Relaxed structures: Hg4S2SeTe

In Hg4S2SeTe, a fraction x of the Hg atoms was replaced by Mg. Every composition used one cell of 8 atoms with 4 of these sites, and the atoms and the lattice relaxed.

Hg4S2SeTe (Cm), relaxed in SG4 (VASP):
{"group": "Cm", "cell": {"a": 15.935, "b": 4.323, "c": 7.44, "beta": 117.42}, "sites": [["Hg", "2a", 0.0213, 0, 0.368], ["Hg", "2a", 0.2416, 0, 0.9131], ["Hg", "2a", 0.2523, 0.5, 0.4159], ["Hg", "2a", 0.4856, 0, 0.8009], ["S", "2a", 0.1997, 0, 0.5333], ["S", "2a", 0.4359, 0.5, 0.5935], ["Se", "2a", 0.177, 0.5, 0.0127], ["Te", "2a", 0.4384, 0, 0.1142]]}

Hg4S2SeTe (Cm), relaxed in r2SCAN+D4+SOC (our DFT code):
{"group": "Cm", "cell": {"a": 15.94, "b": 4.321, "c": 7.401, "beta": 117.05}, "sites": [["Hg", "2a", 0.025, 0, 0.3659], ["Hg", "2a", 0.2391, 0, 0.9122], ["Hg", "2a", 0.2557, 0.5, 0.4155], ["Hg", "2a", 0.4825, 0, 0.8017], ["S", "2a", 0.2013, 0, 0.5334], ["S", "2a", 0.4374, 0.5, 0.5943], ["Se", "2a", 0.1747, 0.5, 0.0118], ["Te", "2a", 0.436, 0, 0.1171]]}

Hg4S2SeTe (Cm), relaxed in HSE06 (our DFT code):
{"group": "Cm", "cell": {"a": 16.073, "b": 4.347, "c": 7.505, "beta": 117.57}, "sites": [["Hg", "2a", 0.0175, 0, 0.3655], ["Hg", "2a", 0.2423, 0, 0.9111], ["Hg", "2a", 0.2519, 0.5, 0.4186], ["Hg", "2a", 0.4896, 0, 0.8045], ["S", "2a", 0.1965, 0, 0.5302], ["S", "2a", 0.4358, 0.5, 0.5959], ["Se", "2a", 0.1797, 0.5, 0.0151], ["Te", "2a", 0.4385, 0, 0.1108]]}

Hg4S2SeTe (Cm), relaxed in HISS (our DFT code):
{"group": "Cm", "cell": {"a": 15.929, "b": 4.331, "c": 7.423, "beta": 117.5}, "sites": [["Hg", "2a", 0.0181, 0, 0.3636], ["Hg", "2a", 0.242, 0, 0.912], ["Hg", "2a", 0.2526, 0.5, 0.4188], ["Hg", "2a", 0.4881, 0, 0.8037], ["S", "2a", 0.1973, 0, 0.5301], ["S", "2a", 0.4362, 0.5, 0.5966], ["Se", "2a", 0.1791, 0.5, 0.0142], ["Te", "2a", 0.4384, 0, 0.1127]]}

Hg4S2SeTe (Cm), relaxed in PBEsol+D3(BJ) (SIESTA):
{"group": "Cm", "cell": {"a": 15.647, "b": 4.339, "c": 7.258, "beta": 117.24}, "sites": [["Hg", "2a", 0.0358, 0, 0.3833], ["Hg", "2a", 0.2392, 0, 0.9201], ["Hg", "2a", 0.2526, 0.5, 0.3971], ["Hg", "2a", 0.4678, 0, 0.7912], ["S", "2a", 0.2142, 0, 0.5404], ["S", "2a", 0.4375, 0.5, 0.592], ["Se", "2a", 0.1655, 0.5, 0.9912], ["Te", "2a", 0.4392, 0, 0.1366]]}

MgHg3S2SeTe (Cm), relaxed in PBEsol (our DFT code):
{"group": "Cm", "cell": {"a": 15.692, "b": 4.314, "c": 7.3, "beta": 116.72}, "sites": [["Hg", "2a", 0.0223, 0, 0.367], ["Hg", "2a", 0.2591, 0.5, 0.4116], ["Hg", "2a", 0.4883, 0, 0.8222], ["Mg", "2a", 0.2311, 0, 0.888], ["S", "2a", 0.2006, 0, 0.5276], ["S", "2a", 0.4405, 0.5, 0.6088], ["Se", "2a", 0.1806, 0.5, 0.0044], ["Te", "2a", 0.4292, 0, 0.122]]}

MgHg3S2SeTe (Cm), relaxed in r2SCAN+D4+SOC (our DFT code):
{"group": "Cm", "cell": {"a": 15.689, "b": 4.317, "c": 7.27, "beta": 116.3}, "sites": [["Hg", "2a", 0.0261, 0, 0.3634], ["Hg", "2a", 0.2611, 0.5, 0.4079], ["Hg", "2a", 0.4842, 0, 0.8207], ["Mg", "2a", 0.2304, 0, 0.8906], ["S", "2a", 0.2028, 0, 0.5322], ["S", "2a", 0.441, 0.5, 0.6085], ["Se", "2a", 0.1783, 0.5, 0.0019], ["Te", "2a", 0.4279, 0, 0.1266]]}

MgHg3S2SeTe (Cm), relaxed in HSE06 (our DFT code):
{"group": "Cm", "cell": {"a": 15.858, "b": 4.341, "c": 7.38, "beta": 117.14}, "sites": [["Hg", "2a", 0.018, 0, 0.3615], ["Hg", "2a", 0.2571, 0.5, 0.4171], ["Hg", "2a", 0.4922, 0, 0.8206], ["Mg", "2a", 0.2331, 0, 0.8922], ["S", "2a", 0.1977, 0, 0.5313], ["S", "2a", 0.4393, 0.5, 0.6063], ["Se", "2a", 0.1838, 0.5, 0.0089], ["Te", "2a", 0.4305, 0, 0.1137]]}

MgHg3S2SeTe (Cm), relaxed in HISS (our DFT code):
{"group": "Cm", "cell": {"a": 15.764, "b": 4.312, "c": 7.34, "beta": 117.11}, "sites": [["Hg", "2a", 0.0181, 0, 0.3616], ["Hg", "2a", 0.2568, 0.5, 0.4174], ["Hg", "2a", 0.492, 0, 0.819], ["Mg", "2a", 0.2332, 0, 0.8929], ["S", "2a", 0.1977, 0, 0.5311], ["S", "2a", 0.4391, 0.5, 0.6057], ["Se", "2a", 0.1835, 0.5, 0.0103], ["Te", "2a", 0.4312, 0, 0.1136]]}

MgHg3S2SeTe (Cm), relaxed in PBEsol+D3(BJ) (SIESTA) (doubtful: it relaxed to a cell whose proportions differ from the given one's by over 8%):
{"group": "Cm", "cell": {"a": 14.682, "b": 4.403, "c": 6.934, "beta": 112.9}, "sites": [["Hg", "2a", 0.0344, 0, 0.3456], ["Hg", "2a", 0.2757, 0.5, 0.3879], ["Hg", "2a", 0.467, 0, 0.8365], ["Mg", "2a", 0.2195, 0, 0.8632], ["S", "2a", 0.2159, 0, 0.5109], ["S", "2a", 0.4532, 0.5, 0.6433], ["Se", "2a", 0.1705, 0.5, 0.985], ["Te", "2a", 0.4156, 0, 0.1792]]}

Mg2Hg2S2SeTe (Cm), relaxed in PBEsol (our DFT code):
{"group": "Cm", "cell": {"a": 15.627, "b": 4.296, "c": 7.251, "beta": 117.3}, "sites": [["Hg", "2a", 0.0147, 0, 0.6679], ["Hg", "2a", 0.2563, 0.5, 0.0872], ["Mg", "2a", 0.2346, 0, 0.5686], ["Mg", "2a", 0.4944, 0, 0.1846], ["S", "2a", 0.1976, 0, 0.8629], ["S", "2a", 0.4415, 0.5, 0.2658], ["Se", "2a", 0.1798, 0.5, 0.351], ["Te", "2a", 0.433, 0, 0.7638]]}

Mg2Hg2S2SeTe (Cm), relaxed in SG4 (VASP):
{"group": "Cm", "cell": {"a": 15.613, "b": 4.297, "c": 7.248, "beta": 117.33}, "sites": [["Hg", "2a", 0.0149, 0, 0.6691], ["Hg", "2a", 0.2571, 0.5, 0.088], ["Mg", "2a", 0.2334, 0, 0.5677], ["Mg", "2a", 0.4942, 0, 0.1841], ["S", "2a", 0.198, 0, 0.8634], ["S", "2a", 0.4424, 0.5, 0.266], ["Se", "2a", 0.1796, 0.5, 0.3507], ["Te", "2a", 0.4321, 0, 0.7628]]}

Mg2Hg2S2SeTe (Cm), relaxed in r2SCAN+D4+SOC (our DFT code):
{"group": "Cm", "cell": {"a": 15.683, "b": 4.29, "c": 7.241, "beta": 117.27}, "sites": [["Hg", "2a", 0.016, 0, 0.6721], ["Hg", "2a", 0.2573, 0.5, 0.0903], ["Mg", "2a", 0.2343, 0, 0.567], ["Mg", "2a", 0.4939, 0, 0.1833], ["S", "2a", 0.198, 0, 0.8615], ["S", "2a", 0.4418, 0.5, 0.2653], ["Se", "2a", 0.1785, 0.5, 0.3506], ["Te", "2a", 0.4319, 0, 0.7617]]}

Mg2Hg2S2SeTe (Cm), relaxed in HSE06 (our DFT code):
{"group": "Cm", "cell": {"a": 15.739, "b": 4.305, "c": 7.322, "beta": 117.4}, "sites": [["Hg", "2a", 0.0128, 0, 0.6661], ["Hg", "2a", 0.2556, 0.5, 0.0864], ["Mg", "2a", 0.2355, 0, 0.5704], ["Mg", "2a", 0.4956, 0, 0.1856], ["S", "2a", 0.1965, 0, 0.8589], ["S", "2a", 0.4417, 0.5, 0.2652], ["Se", "2a", 0.1807, 0.5, 0.3523], ["Te", "2a", 0.4332, 0, 0.7668]]}

Mg2Hg2S2SeTe (Cm), relaxed in HISS (our DFT code):
{"group": "Cm", "cell": {"a": 15.662, "b": 4.289, "c": 7.282, "beta": 117.44}, "sites": [["Hg", "2a", 0.0133, 0, 0.6662], ["Hg", "2a", 0.2552, 0.5, 0.0862], ["Mg", "2a", 0.2358, 0, 0.5704], ["Mg", "2a", 0.4952, 0, 0.1858], ["S", "2a", 0.1967, 0, 0.8598], ["S", "2a", 0.4411, 0.5, 0.2653], ["Se", "2a", 0.1807, 0.5, 0.3518], ["Te", "2a", 0.434, 0, 0.7662]]}

Mg2Hg2S2SeTe (Cm), relaxed in PBEsol+D3(BJ) (SIESTA):
{"group": "Cm", "cell": {"a": 15.52, "b": 4.326, "c": 7.103, "beta": 117.21}, "sites": [["Hg", "2a", 0.2455, 0, 0.9053], ["Hg", "2a", 0.483, 0.5, 0.3416], ["Mg", "2a", 0.0076, 0.5, 0.8213], ["Mg", "2a", 0.2636, 0.5, 0.4233], ["S", "2a", 0.0606, 0, 0.7473], ["S", "2a", 0.3007, 0.5, 0.125], ["Se", "2a", 0.3217, 0, 0.6378], ["Te", "2a", 0.0656, 0.5, 0.2467]]}

Mg3HgS2SeTe (Cm), relaxed in PBEsol (our DFT code):
{"group": "Cm", "cell": {"a": 15.458, "b": 4.261, "c": 7.259, "beta": 117.53}, "sites": [["Hg", "2a", 0.2516, 0.5, 0.4131], ["Mg", "2a", 0.0147, 0, 0.3739], ["Mg", "2a", 0.2405, 0, 0.9016], ["Mg", "2a", 0.4913, 0, 0.8051], ["S", "2a", 0.194, 0, 0.5291], ["S", "2a", 0.4409, 0.5, 0.6101], ["Se", "2a", 0.1795, 0.5, 0.002], ["Te", "2a", 0.4393, 0, 0.1167]]}

Mg3HgS2SeTe (Cm), relaxed in r2SCAN+D4+SOC (our DFT code):
{"group": "Cm", "cell": {"a": 15.473, "b": 4.255, "c": 7.26, "beta": 117.44}, "sites": [["Hg", "2a", 0.252, 0.5, 0.4128], ["Mg", "2a", 0.0141, 0, 0.3729], ["Mg", "2a", 0.2406, 0, 0.9019], ["Mg", "2a", 0.4919, 0, 0.8061], ["S", "2a", 0.1928, 0, 0.5299], ["S", "2a", 0.4417, 0.5, 0.6111], ["Se", "2a", 0.1795, 0.5, 0.0012], ["Te", "2a", 0.439, 0, 0.1159]]}

Mg3HgS2SeTe (Cm), relaxed in HSE06 (our DFT code):
{"group": "Cm", "cell": {"a": 15.557, "b": 4.268, "c": 7.31, "beta": 117.64}, "sites": [["Hg", "2a", 0.2514, 0.5, 0.4145], ["Mg", "2a", 0.0132, 0, 0.3717], ["Mg", "2a", 0.2406, 0, 0.9016], ["Mg", "2a", 0.4931, 0, 0.8062], ["S", "2a", 0.192, 0, 0.5302], ["S", "2a", 0.4416, 0.5, 0.6101], ["Se", "2a", 0.1806, 0.5, 0.0038], ["Te", "2a", 0.4392, 0, 0.1136]]}

Mg3HgS2SeTe (Cm), relaxed in HISS (our DFT code):
{"group": "Cm", "cell": {"a": 15.495, "b": 4.252, "c": 7.28, "beta": 117.6}, "sites": [["Hg", "2a", 0.2515, 0.5, 0.4145], ["Mg", "2a", 0.0137, 0, 0.372], ["Mg", "2a", 0.2405, 0, 0.9017], ["Mg", "2a", 0.4926, 0, 0.8057], ["S", "2a", 0.1927, 0, 0.53], ["S", "2a", 0.4411, 0.5, 0.6092], ["Se", "2a", 0.1805, 0.5, 0.0047], ["Te", "2a", 0.4392, 0, 0.114]]}

Mg3HgS2SeTe (Cm), relaxed in PBEsol+D3(BJ) (SIESTA):
{"group": "Cm", "cell": {"a": 15.224, "b": 4.294, "c": 7.142, "beta": 116.95}, "sites": [["Hg", "2a", 0.2517, 0.5, 0.4051], ["Mg", "2a", 0.0182, 0, 0.3806], ["Mg", "2a", 0.2398, 0, 0.8993], ["Mg", "2a", 0.4871, 0, 0.8054], ["S", "2a", 0.1979, 0, 0.5258], ["S", "2a", 0.441, 0.5, 0.6163], ["Se", "2a", 0.1767, 0.5, 0.9906], ["Te", "2a", 0.4393, 0, 0.1287]]}

Mg4S2SeTe (Cm), relaxed in r2SCAN (our DFT code):
{"group": "Cm", "cell": {"a": 15.378, "b": 4.219, "c": 7.273, "beta": 117.87}, "sites": [["Mg", "2a", 0.015, 0, 0.3747], ["Mg", "2a", 0.2393, 0, 0.9], ["Mg", "2a", 0.2503, 0.5, 0.419], ["Mg", "2a", 0.4928, 0, 0.803], ["S", "2a", 0.1965, 0, 0.5276], ["S", "2a", 0.4357, 0.5, 0.601], ["Se", "2a", 0.1818, 0.5, 0.013], ["Te", "2a", 0.4404, 0, 0.1135]]}

Mg4S2SeTe (Cm), relaxed in SG4 (VASP):
{"group": "Cm", "cell": {"a": 15.245, "b": 4.212, "c": 7.242, "beta": 117.96}, "sites": [["Mg", "2a", 0.0164, 0, 0.3787], ["Mg", "2a", 0.2392, 0, 0.8995], ["Mg", "2a", 0.249, 0.5, 0.4165], ["Mg", "2a", 0.491, 0, 0.8002], ["S", "2a", 0.1984, 0, 0.5283], ["S", "2a", 0.4348, 0.5, 0.6008], ["Se", "2a", 0.1813, 0.5, 0.0112], ["Te", "2a", 0.4416, 0, 0.1165]]}

Mg4S2SeTe (Cm), relaxed in r2SCAN+D4+SOC (our DFT code):
{"group": "Cm", "cell": {"a": 15.32, "b": 4.206, "c": 7.246, "beta": 117.86}, "sites": [["Mg", "2a", 0.0153, 0, 0.3753], ["Mg", "2a", 0.2393, 0, 0.9], ["Mg", "2a", 0.2502, 0.5, 0.4186], ["Mg", "2a", 0.4925, 0, 0.8027], ["S", "2a", 0.1968, 0, 0.5276], ["S", "2a", 0.4355, 0.5, 0.6009], ["Se", "2a", 0.1816, 0.5, 0.0127], ["Te", "2a", 0.4404, 0, 0.114]]}

Mg4S2SeTe (Cm), relaxed in HSE06 (our DFT code):
{"group": "Cm", "cell": {"a": 15.369, "b": 4.219, "c": 7.281, "beta": 117.92}, "sites": [["Mg", "2a", 0.0148, 0, 0.3744], ["Mg", "2a", 0.2393, 0, 0.8999], ["Mg", "2a", 0.2501, 0.5, 0.4194], ["Mg", "2a", 0.4928, 0, 0.8027], ["S", "2a", 0.1965, 0, 0.5278], ["S", "2a", 0.4357, 0.5, 0.6008], ["Se", "2a", 0.182, 0.5, 0.0135], ["Te", "2a", 0.4406, 0, 0.1132]]}

Mg4S2SeTe (Cm), relaxed in HISS (our DFT code):
{"group": "Cm", "cell": {"a": 15.334, "b": 4.209, "c": 7.263, "beta": 117.89}, "sites": [["Mg", "2a", 0.0149, 0, 0.3744], ["Mg", "2a", 0.2393, 0, 0.9], ["Mg", "2a", 0.2502, 0.5, 0.4193], ["Mg", "2a", 0.4926, 0, 0.8026], ["S", "2a", 0.1965, 0, 0.528], ["S", "2a", 0.4358, 0.5, 0.6008], ["Se", "2a", 0.1819, 0.5, 0.0133], ["Te", "2a", 0.4405, 0, 0.1133]]}

Mg4S2SeTe (Cm), relaxed in PBEsol+D3(BJ) (SIESTA):
{"group": "Cm", "cell": {"a": 15.153, "b": 4.23, "c": 7.21, "beta": 118.01}, "sites": [["Mg", "2a", 0.0179, 0, 0.3815], ["Mg", "2a", 0.2395, 0, 0.8999], ["Mg", "2a", 0.248, 0.5, 0.4114], ["Mg", "2a", 0.4883, 0, 0.8001], ["S", "2a", 0.2008, 0, 0.5282], ["S", "2a", 0.4346, 0.5, 0.6022], ["Se", "2a", 0.18, 0.5, 0.0061], ["Te", "2a", 0.4426, 0, 0.1223]]}
